Relaxed structures: AlGaCO

Hydrostatic pressure was applied to AlGaCO. The atoms and the lattice relaxed at each pressure.

AlGaCO (R3m), relaxed in PBEsol:
{"group": "R3m", "cell": {"a": 3.244, "c": 15.725}, "sites": [["Al", "3a", 0, 0, 0.0043], ["C", "3a", 0, 0, 0.1265], ["Ga", "3a", 0, 0, 0.4858], ["O", "3a", 0, 0, 0.6334]]}

AlGaCO (R3m), at 5 GPa, relaxed in PBEsol:
{"group": "R3m", "cell": {"a": 3.221, "c": 15.343}, "sites": [["Al", "3a", 0, 0, 0.0033], ["C", "3a", 0, 0, 0.1274], ["Ga", "3a", 0, 0, 0.4871], ["O", "3a", 0, 0, 0.6322]]}

AlGaCO (R3m), at 10 GPa, relaxed in PBEsol:
{"group": "R3m", "cell": {"a": 3.2, "c": 15.058}, "sites": [["Al", "3a", 0, 0, 0.9975], ["C", "3a", 0, 0, 0.872], ["Ga", "3a", 0, 0, 0.5123], ["O", "3a", 0, 0, 0.3682]]}

AlGaCO (R3m), at 20 GPa, relaxed in PBEsol:
{"group": "R3m", "cell": {"a": 3.166, "c": 14.602}, "sites": [["Al", "3a", 0, 0, 0.001], ["C", "3a", 0, 0, 0.129], ["Ga", "3a", 0, 0, 0.4881], ["O", "3a", 0, 0, 0.6319]]}
